Trigonal NaLiHg2Te2 from first principles

NaLiHg2Te2 was derived from NaLiAu2Te2 (P-3m1; itself made from NaAuTe by substitution) by replacing Au by Hg.

How was it computed?
Structure relaxed by PBE in the program GPAW. Relaxed separately: the machine-learned potential PET-OMat-S.

Computing times, on virtual CPUs of a shared server
Method | k-points | One run
PBE (GPAW) | 9×9×5 | 2.5 min on 2 CPUs
revTPSS (VASP) | 9×9×5 | not given
PET-OMat-S | n/a | under 1 s on 1 CPU
One run is the wall time to compute the 6-atom cell from scratch, at fixed geometry with those k-points, plus any analysis of its bands, orbitals and charges, which differs between methods.

The cell's proportions changed by 25% as it relaxed. A machine-learned potential finds that this structure, once disturbed, distorts and gains at least 132 meV per atom. The density of states is a broadened average over interpolated bands, and can be 20% or more from the value at the Fermi level itself.

What does the calculation predict?
Property | PBE | PET-OMat-S
Formation energy (eV/atom) | −0.342 | −0.358
Volume per atom (Å³) | 28.21 | 28.11
Density of states at E_F (states/eV per atom) | 0.43 | n/a

It has no band gap in PBE, and the states at the Fermi level are mainly Hg s and Te p.

What is known of its stability?
At 0 K, PET-OMat-S finds it unstable against strain.

Where are the atoms?
The crystal is trigonal (P-3m1). Its primitive cell in JSON:
{"lattice_angstrom": [[5.1709, 0.0, 0.0], [-2.5855, 4.4781, 0.0], [0.0, 0.0, 7.3098]], "species": ["Li", "Na", "Te", "Te", "Hg", "Hg"], "fractional": [[0.0, 0.0, 0.5], [0.0, 0.0, 0.0], [0.3333, 0.6667, 0.7498], [0.6667, 0.3333, 0.2502], [0.3333, 0.6667, 0.3116], [0.6667, 0.3333, 0.6884]]}